Relaxed structures: PtNi2Cu5

Films of PtNi2Cu5 with (100) faces were cut to different thicknesses. Each has the bulk's composition, and bare surfaces. Indices refer to the conventional cell of the ordered crystal (I4/mmm). On the tetragonal axes of the simpler crystal in which Cu and Pt aren't told apart, (100) is of the type {110}. The in-plane lattice was held at the bulk's, and all atoms relaxed.

PtNi2Cu5 (I4/mmm), relaxed in PBEsol:
{"group": "I4/mmm", "cell": {"a": 3.609, "c": 14.212}, "sites": [["Cu", "2b", 0, 0, 0.5], ["Cu", "8g", 0, 0.5, 0.1313], ["Ni", "4e", 0, 0, 0.2495], ["Pt", "2a", 0, 0, 0]]}

The (100) surface of PtNi2Cu5 (I4/mmm), 3.6 Å film, spin-polarized, relaxed in PBEsol:
16
Lattice="14.2111 0 0 0 3.6094 0 0 0 14.8041" pbc="T T F"
Cu 1.838 0 6.494
Cu 5.294 0 6.54
Cu 8.917 0 6.54
Cu 12.373 0 6.494
Cu 0 1.805 6.471
Ni 3.561 1.805 6.636
Pt 7.106 1.805 6.568
Ni 10.65 1.805 6.636
Pt 0 0 8.236
Ni 3.544 0 8.168
Ni 10.667 0 8.168
Cu 7.106 0 8.333
Cu 1.812 1.805 8.264
Cu 5.268 1.805 8.311
Cu 8.943 1.805 8.311
Cu 12.399 1.805 8.264

The (100) surface of PtNi2Cu5 (I4/mmm), 3.6 Å film, spin-polarized, relaxed in r2SCAN (doubtful):
16
Lattice="14.253 0 0 0 3.6245 0 0 0 14.8041" pbc="T T F"
Cu 1.823 0 6.506
Cu 5.315 0 6.523
Cu 8.938 0 6.523
Cu 12.43 0 6.506
Cu 0 1.812 6.489
Pt 7.126 1.812 6.539
Ni 3.564 1.812 6.633
Ni 10.689 1.812 6.633
Ni 3.563 0 8.172
Ni 10.69 0 8.172
Pt 0 0 8.265
Cu 7.126 0 8.315
Cu 1.811 1.812 8.281
Cu 5.304 1.812 8.298
Cu 8.949 1.812 8.298
Cu 12.442 1.812 8.281

The (100) surface of PtNi2Cu5 (I4/mmm), 5.4 Å film, spin-polarized, relaxed in PBEsol:
24
Lattice="14.2111 0 0 0 3.6094 0 0 0 16.6082" pbc="T T F"
Pt 7.106 1.805 6.412
Cu 5.28 0 6.512
Cu 8.931 0 6.512
Cu 0 1.805 6.512
Cu 1.891 0 6.558
Cu 12.321 0 6.558
Ni 3.608 1.805 6.663
Ni 10.603 1.805 6.663
Pt 0 0 8.304
Ni 3.609 0 8.304
Cu 7.106 0 8.304
Ni 10.602 0 8.304
Cu 1.838 1.805 8.304
Cu 5.374 1.805 8.304
Cu 8.837 1.805 8.304
Cu 12.374 1.805 8.304
Ni 3.608 1.805 9.945
Ni 10.603 1.805 9.945
Cu 1.891 0 10.05
Cu 5.28 0 10.096
Cu 8.931 0 10.096
Cu 12.321 0 10.05
Cu 0 1.805 10.096
Pt 7.106 1.805 10.196

The (100) surface of PtNi2Cu5 (I4/mmm), 5.4 Å film, spin-polarized, relaxed in r2SCAN:
24
Lattice="14.253 0 0 0 3.6245 0 0 0 16.6082" pbc="T T F"
Pt 7.126 1.812 6.403
Cu 5.299 0 6.515
Cu 8.954 0 6.515
Cu 0 1.812 6.504
Cu 1.89 0 6.556
Cu 12.363 0 6.556
Ni 3.613 1.812 6.656
Ni 10.64 1.812 6.656
Pt 0 0 8.304
Ni 3.616 0 8.304
Cu 7.126 0 8.304
Ni 10.637 0 8.304
Cu 1.841 1.812 8.304
Cu 5.39 1.812 8.304
Cu 8.863 1.812 8.304
Cu 12.412 1.812 8.304
Ni 3.613 1.812 9.953
Ni 10.64 1.812 9.953
Cu 1.89 0 10.053
Cu 5.299 0 10.093
Cu 8.954 0 10.093
Cu 12.363 0 10.053
Cu 0 1.812 10.104
Pt 7.126 1.812 10.205

The (100) surface of PtNi2Cu5 (I4/mmm), 7.2 Å film, relaxed in PBEsol:
32
Lattice="14.2111 0 0 0 3.6094 0 0 0 18.4123" pbc="T T F"
Cu 0 1.805 6.404
Cu 1.949 0 6.502
Cu 12.262 0 6.502
Pt 7.106 1.805 6.525
Cu 5.28 0 6.57
Cu 8.931 0 6.57
Ni 3.636 1.805 6.683
Ni 10.575 1.805 6.683
Pt 0 0 8.152
Ni 3.576 0 8.328
Ni 10.636 0 8.328
Cu 1.839 1.805 8.253
Cu 12.372 1.805 8.253
Cu 7.106 0 8.354
Cu 5.318 1.805 8.374
Cu 8.893 1.805 8.374
Cu 1.787 0 10.039
Cu 12.424 0 10.039
Cu 0 1.805 10.058
Ni 3.53 1.805 10.084
Ni 10.681 1.805 10.084
Cu 5.266 0 10.159
Cu 8.945 0 10.159
Pt 7.106 1.805 10.261
Ni 3.469 0 11.729
Ni 10.742 0 11.729
Cu 1.825 1.805 11.842
Cu 12.386 1.805 11.842
Pt 0 0 11.888
Cu 5.157 1.805 11.91
Cu 9.054 1.805 11.91
Cu 7.106 0 12.009

The (100) surface of PtNi2Cu5 (I4/mmm), 7.2 Å film, relaxed in r2SCAN:
32
Lattice="14.253 0 0 0 3.6245 0 0 0 18.4123" pbc="T T F"
Cu 0 1.812 6.388
Cu 1.969 0 6.493
Cu 12.284 0 6.493
Pt 7.126 1.812 6.515
Cu 5.293 0 6.566
Cu 8.96 0 6.566
Ni 3.652 1.812 6.682
Ni 10.601 1.812 6.682
Pt 0 0 8.136
Cu 1.845 1.812 8.245
Cu 12.408 1.812 8.245
Ni 3.589 0 8.33
Ni 10.664 0 8.33
Cu 7.126 0 8.354
Cu 5.337 1.812 8.375
Cu 8.916 1.812 8.375
Cu 1.79 0 10.037
Cu 12.463 0 10.037
Cu 0 1.812 10.058
Ni 3.537 1.812 10.082
Ni 10.716 1.812 10.082
Cu 5.281 0 10.167
Cu 8.972 0 10.167
Pt 7.126 1.812 10.277
Ni 3.475 0 11.73
Ni 10.778 0 11.73
Cu 1.833 1.812 11.847
Cu 12.42 1.812 11.847
Pt 0 0 11.897
Cu 5.158 1.812 11.919
Cu 9.095 1.812 11.919
Cu 7.126 0 12.025

The (100) surface of PtNi2Cu5 (I4/mmm), 9.0 Å film, relaxed in PBEsol:
40
Lattice="14.2111 0 0 0 3.6094 0 0 0 20.2163" pbc="T T F"
Cu 1.892 0 6.549
Cu 5.249 0 6.522
Cu 8.963 0 6.522
Cu 12.319 0 6.549
Cu 0 1.805 6.485
Pt 7.106 1.805 6.455
Ni 3.578 1.805 6.652
Ni 10.633 1.805 6.652
Pt 0 0 8.26
Ni 3.565 0 8.332
Cu 7.106 0 8.265
Ni 10.646 0 8.332
Cu 1.848 1.805 8.317
Cu 5.288 1.805 8.304
Cu 8.923 1.805 8.304
Cu 12.363 1.805 8.317
Cu 1.847 0 10.108
Cu 5.263 0 10.108
Cu 8.949 0 10.108
Cu 12.364 0 10.108
Cu 0 1.805 10.108
Ni 3.575 1.805 10.108
Pt 7.106 1.805 10.108
Ni 10.636 1.805 10.108
Ni 3.565 0 11.885
Ni 10.646 0 11.885
Cu 1.848 1.805 11.899
Cu 5.288 1.805 11.913
Cu 8.923 1.805 11.913
Cu 12.363 1.805 11.899
Pt 0 0 11.956
Cu 7.106 0 11.951
Ni 3.578 1.805 13.564
Ni 10.633 1.805 13.564
Cu 1.892 0 13.667
Cu 5.249 0 13.694
Cu 8.963 0 13.694
Cu 12.319 0 13.667
Cu 0 1.805 13.732
Pt 7.106 1.805 13.762

The (100) surface of PtNi2Cu5 (I4/mmm), 9.0 Å film, relaxed in r2SCAN:
40
Lattice="14.253 0 0 0 3.6245 0 0 0 20.2163" pbc="T T F"
Pt 7.126 1.812 6.435
Cu 1.906 0 6.54
Cu 5.258 0 6.509
Cu 8.995 0 6.509
Cu 12.347 0 6.54
Cu 0 1.812 6.472
Ni 3.588 1.812 6.644
Ni 10.665 1.812 6.644
Pt 0 0 8.25
Ni 3.578 0 8.329
Cu 7.126 0 8.253
Ni 10.675 0 8.329
Cu 1.856 1.812 8.311
Cu 5.304 1.812 8.295
Cu 8.949 1.812 8.295
Cu 12.397 1.812 8.311
Cu 1.855 0 10.108
Cu 5.277 0 10.108
Cu 8.976 0 10.108
Cu 12.398 0 10.108
Cu 0 1.812 10.108
Ni 3.587 1.812 10.108
Pt 7.126 1.812 10.108
Ni 10.666 1.812 10.108
Ni 3.578 0 11.887
Ni 10.675 0 11.887
Cu 1.856 1.812 11.905
Cu 5.304 1.812 11.921
Cu 8.949 1.812 11.921
Cu 12.397 1.812 11.905
Pt 0 0 11.966
Cu 7.126 0 11.963
Ni 3.588 1.812 13.573
Ni 10.665 1.812 13.573
Cu 1.906 0 13.676
Cu 5.258 0 13.708
Cu 8.995 0 13.708
Cu 12.347 0 13.676
Cu 0 1.812 13.745
Pt 7.126 1.812 13.781
